Relaxed structures: C28H22O2S4

Hydrostatic pressure was applied to C28H22O2S4. The atoms and the lattice relaxed at each pressure.

C28H22O2S4 (P21/c), relaxed in r2SCAN+rVV10:
{"group": "P2_1/c", "cell": {"a": 10.611, "b": 5.426, "c": 20.606, "beta": 98.82}, "sites": [["C", "4e", 0.0131, 0.5847, 0.3345], ["C", "4e", 0.0473, 0.1949, 0.579], ["C", "4e", 0.0702, 0.1017, 0.1184], ["C", "4e", 0.1, 0.7243, 0.8383], ["C", "4e", 0.1955, 0.6758, 0.7977], ["C", "4e", 0.2616, 0.0046, 0.981], ["C", "4e", 0.2741, 0.0273, 0.2983], ["C", "4e", 0.3329, 0.6843, 0.7091], ["C", "4e", 0.3506, 0.023, 0.2487], ["C", "4e", 0.379, 0.5682, 0.1138], ["C", "4e", 0.3947, 0.7321, 0.6538], ["C", "4e", 0.4036, 0.1608, 0.5125], ["C", "4e", 0.4429, 0.5313, 0.0577], ["C", "4e", 0.4591, 0.1874, 0.4564], ["H", "4e", 0.0099, 0.0619, 0.7986], ["H", "4e", 0.0986, 0.1352, 0.5404], ["H", "4e", 0.1454, 0.5291, 0.6142], ["H", "4e", 0.1871, 0.5903, 0.502], ["H", "4e", 0.2203, 0.0856, 0.934], ["H", "4e", 0.2735, 0.1764, 0.3331], ["H", "4e", 0.3118, 0.074, 0.623], ["H", "4e", 0.3363, 0.6264, 0.4738], ["H", "4e", 0.4169, 0.1671, 0.2404], ["H", "4e", 0.4279, 0.1646, 0.9226], ["H", "4e", 0.4589, 0.5847, 0.6442], ["O", "4e", 0.3089, 0.1903, 0.0273], ["S", "4e", 0.0767, 0.5237, 0.9009], ["S", "4e", 0.2192, 0.6234, 0.235]]}

C28H22O2S4 (P21/c), at 0.5 GPa, relaxed in r2SCAN+D3(BJ) (doubtful: two programs disagree under rVV10):
{"group": "P2_1/c", "cell": {"a": 10.536, "b": 5.43, "c": 20.163, "beta": 100.16}, "sites": [["C", "4e", 0.0113, 0.5847, 0.3367], ["C", "4e", 0.0527, 0.189, 0.5776], ["C", "4e", 0.0729, 0.1026, 0.1162], ["C", "4e", 0.0959, 0.7198, 0.8398], ["C", "4e", 0.1921, 0.672, 0.7994], ["C", "4e", 0.2623, 0.0013, 0.9787], ["C", "4e", 0.2685, 0.0344, 0.2993], ["C", "4e", 0.3313, 0.6832, 0.711], ["C", "4e", 0.3461, 0.0286, 0.2497], ["C", "4e", 0.3802, 0.5648, 0.1156], ["C", "4e", 0.3934, 0.7323, 0.6552], ["C", "4e", 0.4053, 0.165, 0.5126], ["C", "4e", 0.4438, 0.529, 0.0587], ["C", "4e", 0.4599, 0.1892, 0.4555], ["H", "4e", 0.0105, 0.0658, 0.8016], ["H", "4e", 0.1053, 0.1275, 0.5394], ["H", "4e", 0.1464, 0.5313, 0.6113], ["H", "4e", 0.1864, 0.5931, 0.4987], ["H", "4e", 0.2211, 0.0876, 0.931], ["H", "4e", 0.2652, 0.1869, 0.3334], ["H", "4e", 0.3154, 0.0805, 0.6254], ["H", "4e", 0.3361, 0.6312, 0.471], ["H", "4e", 0.4106, 0.1746, 0.2408], ["H", "4e", 0.4295, 0.1614, 0.9211], ["H", "4e", 0.455, 0.5822, 0.6446], ["O", "4e", 0.3124, 0.1818, 0.0275], ["S", "4e", 0.0693, 0.5138, 0.9016], ["S", "4e", 0.2192, 0.6223, 0.2375]]}

C28H22O2S4 (P21/c), at 0.5 GPa, relaxed in rVV10 (doubtful: two programs disagree under rVV10):
{"group": "P2_1/c", "cell": {"a": 10.57, "b": 5.443, "c": 20.196, "beta": 100.58}, "sites": [["C", "4e", 0.0095, 0.5893, 0.3374], ["C", "4e", 0.0544, 0.1832, 0.5768], ["C", "4e", 0.0741, 0.1069, 0.1153], ["C", "4e", 0.094, 0.7144, 0.8401], ["C", "4e", 0.1903, 0.6679, 0.7998], ["C", "4e", 0.2613, 0.5036, 0.4775], ["C", "4e", 0.2677, 0.0378, 0.2996], ["C", "4e", 0.3305, 0.682, 0.7113], ["C", "4e", 0.3454, 0.0306, 0.2501], ["C", "4e", 0.3795, 0.5641, 0.1157], ["C", "4e", 0.3925, 0.7319, 0.6555], ["C", "4e", 0.4051, 0.1658, 0.5122], ["C", "4e", 0.4434, 0.5284, 0.0588], ["C", "4e", 0.4598, 0.1895, 0.4549], ["H", "4e", 0.0089, 0.0634, 0.8026], ["H", "4e", 0.1069, 0.122, 0.5385], ["H", "4e", 0.1467, 0.5292, 0.6099], ["H", "4e", 0.1847, 0.5973, 0.4973], ["H", "4e", 0.2206, 0.0826, 0.9292], ["H", "4e", 0.2656, 0.1917, 0.3337], ["H", "4e", 0.3142, 0.0816, 0.6252], ["H", "4e", 0.3359, 0.6365, 0.4705], ["H", "4e", 0.4106, 0.1764, 0.2412], ["H", "4e", 0.4293, 0.1608, 0.9201], ["H", "4e", 0.4546, 0.5814, 0.6451], ["O", "4e", 0.3112, 0.1795, 0.0269], ["S", "4e", 0.0674, 0.5053, 0.902], ["S", "4e", 0.2173, 0.6227, 0.2378]]}

C28H22O2S4 (P21/c), at 0.5 GPa, relaxed in r2SCAN+rVV10:
{"group": "P2_1/c", "cell": {"a": 10.507, "b": 5.398, "c": 20.237, "beta": 100.0}, "sites": [["C", "4e", 0.0103, 0.5844, 0.3366], ["C", "4e", 0.0526, 0.189, 0.5774], ["C", "4e", 0.0736, 0.1022, 0.1162], ["C", "4e", 0.0959, 0.7201, 0.8398], ["C", "4e", 0.1922, 0.6722, 0.7993], ["C", "4e", 0.2614, 0.5016, 0.479], ["C", "4e", 0.2695, 0.0346, 0.2995], ["C", "4e", 0.3313, 0.6828, 0.7108], ["C", "4e", 0.3469, 0.0292, 0.2498], ["C", "4e", 0.3799, 0.5644, 0.1154], ["C", "4e", 0.3935, 0.7317, 0.6551], ["C", "4e", 0.405, 0.166, 0.5126], ["C", "4e", 0.4438, 0.5287, 0.0587], ["C", "4e", 0.4596, 0.19, 0.4555], ["H", "4e", 0.009, 0.0665, 0.8012], ["H", "4e", 0.1049, 0.1274, 0.539], ["H", "4e", 0.1478, 0.532, 0.6113], ["H", "4e", 0.185, 0.5959, 0.499], ["H", "4e", 0.2204, 0.0856, 0.9314], ["H", "4e", 0.267, 0.1872, 0.3339], ["H", "4e", 0.3145, 0.0816, 0.6252], ["H", "4e", 0.3353, 0.6356, 0.4712], ["H", "4e", 0.4121, 0.176, 0.2409], ["H", "4e", 0.4291, 0.1594, 0.9212], ["H", "4e", 0.4557, 0.5807, 0.6447], ["O", "4e", 0.3118, 0.1799, 0.0276], ["S", "4e", 0.0703, 0.5138, 0.9018], ["S", "4e", 0.2183, 0.622, 0.237]]}

C28H22O2S4 (P21/c), at 1 GPa, relaxed in r2SCAN+D3(BJ) (doubtful: two programs disagree under rVV10):
{"group": "P2_1/c", "cell": {"a": 10.447, "b": 5.335, "c": 20.113, "beta": 100.26}, "sites": [["C", "4e", 0.009, 0.5851, 0.3369], ["C", "4e", 0.055, 0.186, 0.577], ["C", "4e", 0.0759, 0.1029, 0.1161], ["C", "4e", 0.0951, 0.7172, 0.8406], ["C", "4e", 0.1924, 0.6686, 0.8004], ["C", "4e", 0.2607, 0.5082, 0.4795], ["C", "4e", 0.2696, 0.0412, 0.3006], ["C", "4e", 0.3322, 0.6789, 0.7118], ["C", "4e", 0.3474, 0.036, 0.2508], ["C", "4e", 0.3815, 0.5639, 0.1165], ["C", "4e", 0.3946, 0.7285, 0.6559], ["C", "4e", 0.4058, 0.1696, 0.5132], ["C", "4e", 0.4449, 0.528, 0.0593], ["C", "4e", 0.4591, 0.1927, 0.4553], ["H", "4e", 0.0079, 0.0669, 0.8013], ["H", "4e", 0.1082, 0.1237, 0.5388], ["H", "4e", 0.1507, 0.5323, 0.6116], ["H", "4e", 0.1855, 0.6055, 0.5003], ["H", "4e", 0.217, 0.0825, 0.9324], ["H", "4e", 0.2662, 0.1957, 0.3349], ["H", "4e", 0.3166, 0.0842, 0.6267], ["H", "4e", 0.3341, 0.6424, 0.4701], ["H", "4e", 0.4124, 0.1847, 0.2418], ["H", "4e", 0.4284, 0.1547, 0.921], ["H", "4e", 0.4563, 0.5754, 0.6451], ["O", "4e", 0.3135, 0.1727, 0.0288], ["S", "4e", 0.069, 0.509, 0.9028], ["S", "4e", 0.2193, 0.623, 0.2381]]}

C28H22O2S4 (P21/c), at 1 GPa, relaxed in rVV10 (doubtful: two programs disagree under rVV10):
{"group": "P2_1/c", "cell": {"a": 10.496, "b": 5.342, "c": 20.162, "beta": 100.48}, "sites": [["C", "4e", 0.0073, 0.5892, 0.3375], ["C", "4e", 0.0569, 0.1801, 0.5763], ["C", "4e", 0.0775, 0.1073, 0.1153], ["C", "4e", 0.0934, 0.7123, 0.8409], ["C", "4e", 0.1909, 0.6649, 0.8009], ["C", "4e", 0.2599, 0.513, 0.4782], ["C", "4e", 0.2688, 0.0448, 0.301], ["C", "4e", 0.3318, 0.6775, 0.7122], ["C", "4e", 0.3469, 0.0385, 0.2512], ["C", "4e", 0.3811, 0.5633, 0.1167], ["C", "4e", 0.394, 0.728, 0.6563], ["C", "4e", 0.4055, 0.1703, 0.5128], ["C", "4e", 0.4447, 0.5272, 0.0595], ["C", "4e", 0.4588, 0.1926, 0.4548], ["H", "4e", 0.0059, 0.0646, 0.8021], ["H", "4e", 0.11, 0.1176, 0.538], ["H", "4e", 0.1519, 0.5294, 0.6105], ["H", "4e", 0.1839, 0.6101, 0.4987], ["H", "4e", 0.217, 0.078, 0.9306], ["H", "4e", 0.2661, 0.2008, 0.3353], ["H", "4e", 0.3159, 0.0855, 0.6267], ["H", "4e", 0.3341, 0.6477, 0.4695], ["H", "4e", 0.4123, 0.1876, 0.2423], ["H", "4e", 0.428, 0.1547, 0.9201], ["H", "4e", 0.456, 0.5742, 0.6454], ["O", "4e", 0.3121, 0.1706, 0.0281], ["S", "4e", 0.0672, 0.5008, 0.9034], ["S", "4e", 0.2178, 0.6231, 0.2385]]}

C28H22O2S4 (P21/c), at 1 GPa, relaxed in r2SCAN+rVV10:
{"group": "P2_1/c", "cell": {"a": 10.418, "b": 5.309, "c": 20.164, "beta": 100.17}, "sites": [["C", "4e", 0.0083, 0.5849, 0.3368], ["C", "4e", 0.055, 0.1858, 0.5768], ["C", "4e", 0.0765, 0.1026, 0.1161], ["C", "4e", 0.0951, 0.7171, 0.8406], ["C", "4e", 0.1925, 0.6684, 0.8003], ["C", "4e", 0.26, 0.511, 0.4797], ["C", "4e", 0.2703, 0.042, 0.3007], ["C", "4e", 0.3322, 0.678, 0.7116], ["C", "4e", 0.3481, 0.0373, 0.2508], ["C", "4e", 0.3813, 0.5638, 0.1164], ["C", "4e", 0.3947, 0.7276, 0.6557], ["C", "4e", 0.4056, 0.1705, 0.5132], ["C", "4e", 0.445, 0.5277, 0.0593], ["C", "4e", 0.4588, 0.1934, 0.4554], ["H", "4e", 0.0068, 0.0677, 0.8011], ["H", "4e", 0.1081, 0.1233, 0.5384], ["H", "4e", 0.1518, 0.5331, 0.6115], ["H", "4e", 0.1844, 0.6085, 0.5006], ["H", "4e", 0.2163, 0.0804, 0.9327], ["H", "4e", 0.2675, 0.1969, 0.3353], ["H", "4e", 0.316, 0.0852, 0.6266], ["H", "4e", 0.3337, 0.6463, 0.4703], ["H", "4e", 0.4136, 0.1866, 0.2418], ["H", "4e", 0.428, 0.1529, 0.9212], ["H", "4e", 0.4568, 0.5735, 0.645], ["O", "4e", 0.3131, 0.1708, 0.0289], ["S", "4e", 0.0694, 0.5084, 0.9029], ["S", "4e", 0.2187, 0.623, 0.2378]]}

C28H22O2S4 (P21/c), at 1.5 GPa, relaxed in rVV10 (doubtful: two programs disagree under rVV10):
{"group": "P2_1/c", "cell": {"a": 10.408, "b": 5.245, "c": 20.232, "beta": 100.29}, "sites": [["C", "4e", 0.0061, 0.5926, 0.3371], ["C", "4e", 0.0571, 0.1752, 0.5761], ["C", "4e", 0.0791, 0.1106, 0.1157], ["C", "4e", 0.0941, 0.7073, 0.8412], ["C", "4e", 0.1923, 0.6592, 0.8011], ["C", "4e", 0.2577, 0.5218, 0.4796], ["C", "4e", 0.272, 0.0527, 0.3016], ["C", "4e", 0.3328, 0.6714, 0.7119], ["C", "4e", 0.3499, 0.0468, 0.2515], ["C", "4e", 0.3819, 0.5648, 0.1168], ["C", "4e", 0.3954, 0.7227, 0.6562], ["C", "4e", 0.405, 0.1733, 0.5132], ["C", "4e", 0.4456, 0.5272, 0.0597], ["C", "4e", 0.4574, 0.1953, 0.455], ["H", "4e", 0.0039, 0.0618, 0.8011], ["H", "4e", 0.1101, 0.1126, 0.5375], ["H", "4e", 0.155, 0.5272, 0.6113], ["H", "4e", 0.1825, 0.6217, 0.501], ["H", "4e", 0.2126, 0.0699, 0.9325], ["H", "4e", 0.2708, 0.2096, 0.3365], ["H", "4e", 0.3158, 0.0856, 0.6271], ["H", "4e", 0.3325, 0.6576, 0.4703], ["H", "4e", 0.4164, 0.1976, 0.2426], ["H", "4e", 0.4259, 0.1489, 0.9205], ["H", "4e", 0.4584, 0.5673, 0.6452], ["O", "4e", 0.3112, 0.1651, 0.029], ["S", "4e", 0.0691, 0.0058, 0.4041], ["S", "4e", 0.2171, 0.6271, 0.238]]}

C28H22O2S4 (P21/c), at 2 GPa, relaxed in r2SCAN+D3(BJ) (doubtful: two programs disagree under rVV10):
{"group": "P2_1/c", "cell": {"a": 10.241, "b": 5.194, "c": 20.164, "beta": 100.32}, "sites": [["C", "4e", 0.0058, 0.586, 0.3372], ["C", "4e", 0.0571, 0.1803, 0.5762], ["C", "4e", 0.0799, 0.1043, 0.1155], ["C", "4e", 0.0945, 0.7127, 0.8412], ["C", "4e", 0.1932, 0.6639, 0.8009], ["C", "4e", 0.2577, 0.5249, 0.4811], ["C", "4e", 0.273, 0.0499, 0.3015], ["C", "4e", 0.3333, 0.6735, 0.7118], ["C", "4e", 0.3507, 0.0456, 0.2511], ["C", "4e", 0.3829, 0.5616, 0.1171], ["C", "4e", 0.3963, 0.7244, 0.656], ["C", "4e", 0.4058, 0.1764, 0.5138], ["C", "4e", 0.4466, 0.5254, 0.06], ["C", "4e", 0.4571, 0.1969, 0.4553], ["H", "4e", 0.0037, 0.0687, 0.8012], ["H", "4e", 0.1102, 0.117, 0.5376], ["H", "4e", 0.1564, 0.5337, 0.6109], ["H", "4e", 0.1835, 0.6274, 0.503], ["H", "4e", 0.2098, 0.0701, 0.935], ["H", "4e", 0.2714, 0.2067, 0.3365], ["H", "4e", 0.3171, 0.0906, 0.6276], ["H", "4e", 0.3318, 0.6604, 0.4698], ["H", "4e", 0.4172, 0.1973, 0.2419], ["H", "4e", 0.4259, 0.1456, 0.9213], ["H", "4e", 0.4592, 0.5676, 0.6451], ["O", "4e", 0.3137, 0.159, 0.0302], ["S", "4e", 0.0697, 0.5001, 0.9038], ["S", "4e", 0.2176, 0.6242, 0.2378]]}

C28H22O2S4 (P21/c), at 2 GPa, relaxed in rVV10 (doubtful: two programs disagree under rVV10):
{"group": "P2_1/c", "cell": {"a": 10.309, "b": 5.269, "c": 19.989, "beta": 101.31}, "sites": [["C", "4e", 0.0046, 0.5891, 0.3382], ["C", "4e", 0.0613, 0.1754, 0.5759], ["C", "4e", 0.0815, 0.1076, 0.1148], ["C", "4e", 0.0916, 0.7089, 0.8418], ["C", "4e", 0.1905, 0.6612, 0.8019], ["C", "4e", 0.2579, 0.5237, 0.4793], ["C", "4e", 0.2684, 0.053, 0.3018], ["C", "4e", 0.3326, 0.6732, 0.7131], ["C", "4e", 0.3471, 0.0472, 0.2519], ["C", "4e", 0.384, 0.5612, 0.1183], ["C", "4e", 0.3952, 0.7241, 0.6569], ["C", "4e", 0.4069, 0.1765, 0.5138], ["C", "4e", 0.4471, 0.5252, 0.0606], ["C", "4e", 0.4576, 0.1966, 0.4546], ["H", "4e", 0.0039, 0.0675, 0.8027], ["H", "4e", 0.1156, 0.1112, 0.5378], ["H", "4e", 0.1568, 0.5314, 0.61], ["H", "4e", 0.183, 0.6245, 0.5008], ["H", "4e", 0.2103, 0.0733, 0.9323], ["H", "4e", 0.2648, 0.2118, 0.3361], ["H", "4e", 0.3205, 0.0922, 0.6295], ["H", "4e", 0.3318, 0.6588, 0.4681], ["H", "4e", 0.412, 0.1997, 0.2423], ["H", "4e", 0.4266, 0.1464, 0.92], ["H", "4e", 0.4555, 0.5661, 0.645], ["O", "4e", 0.3153, 0.1578, 0.0303], ["S", "4e", 0.0645, 0.0068, 0.404], ["S", "4e", 0.2183, 0.623, 0.2396]]}

C28H22O2S4 (P21/c), at 2 GPa, relaxed in r2SCAN+rVV10:
{"group": "P2_1/c", "cell": {"a": 10.236, "b": 5.182, "c": 20.151, "beta": 100.36}, "sites": [["C", "4e", 0.0057, 0.5862, 0.3371], ["C", "4e", 0.0573, 0.1805, 0.5761], ["C", "4e", 0.08, 0.1037, 0.1156], ["C", "4e", 0.0944, 0.7118, 0.8412], ["C", "4e", 0.1931, 0.6625, 0.801], ["C", "4e", 0.2575, 0.5264, 0.4812], ["C", "4e", 0.2729, 0.052, 0.3016], ["C", "4e", 0.3333, 0.672, 0.7119], ["C", "4e", 0.3507, 0.0476, 0.2513], ["C", "4e", 0.3828, 0.5622, 0.1172], ["C", "4e", 0.3964, 0.7232, 0.6561], ["C", "4e", 0.4058, 0.1771, 0.5139], ["C", "4e", 0.4467, 0.5256, 0.06], ["C", "4e", 0.457, 0.1977, 0.4553], ["H", "4e", 0.004, 0.0691, 0.8011], ["H", "4e", 0.1106, 0.1173, 0.5374], ["H", "4e", 0.1565, 0.5353, 0.6109], ["H", "4e", 0.1837, 0.6302, 0.5034], ["H", "4e", 0.2089, 0.0691, 0.9352], ["H", "4e", 0.2712, 0.2091, 0.3368], ["H", "4e", 0.3168, 0.0903, 0.6277], ["H", "4e", 0.3317, 0.6619, 0.4696], ["H", "4e", 0.4173, 0.2, 0.242], ["H", "4e", 0.4259, 0.1437, 0.9213], ["H", "4e", 0.4597, 0.5658, 0.6453], ["O", "4e", 0.314, 0.1577, 0.0305], ["S", "4e", 0.0693, 0.0008, 0.4039], ["S", "4e", 0.2175, 0.6253, 0.2378]]}

C28H22O2S4 (P21/c), at 2 GPa, relaxed in HSE06+D3(BJ):
{"group": "P2_1/c", "cell": {"a": 10.249, "b": 5.203, "c": 20.114, "beta": 100.34}, "sites": [["C", "4e", 0.0065, 0.5866, 0.3371], ["C", "4e", 0.0566, 0.1807, 0.5763], ["C", "4e", 0.079, 0.1044, 0.1155], ["C", "4e", 0.0942, 0.7124, 0.841], ["C", "4e", 0.1928, 0.6634, 0.8005], ["C", "4e", 0.2587, 0.5211, 0.4805], ["C", "4e", 0.2719, 0.0495, 0.301], ["C", "4e", 0.333, 0.675, 0.7119], ["C", "4e", 0.3501, 0.0438, 0.2507], ["C", "4e", 0.3828, 0.5609, 0.1172], ["C", "4e", 0.3961, 0.7266, 0.6559], ["C", "4e", 0.4054, 0.175, 0.5135], ["C", "4e", 0.4464, 0.525, 0.0597], ["C", "4e", 0.4572, 0.1948, 0.4551], ["H", "4e", 0.0043, 0.0681, 0.8012], ["H", "4e", 0.1095, 0.118, 0.5376], ["H", "4e", 0.155, 0.5342, 0.6107], ["H", "4e", 0.1844, 0.6245, 0.502], ["H", "4e", 0.2108, 0.0725, 0.9341], ["H", "4e", 0.2701, 0.2069, 0.3357], ["H", "4e", 0.3173, 0.0913, 0.6277], ["H", "4e", 0.333, 0.6562, 0.4694], ["H", "4e", 0.4167, 0.195, 0.2415], ["H", "4e", 0.4255, 0.149, 0.9208], ["H", "4e", 0.4586, 0.5702, 0.6447], ["O", "4e", 0.3134, 0.1616, 0.0293], ["S", "4e", 0.069, 0.5004, 0.9032], ["S", "4e", 0.2181, 0.6245, 0.2381]]}
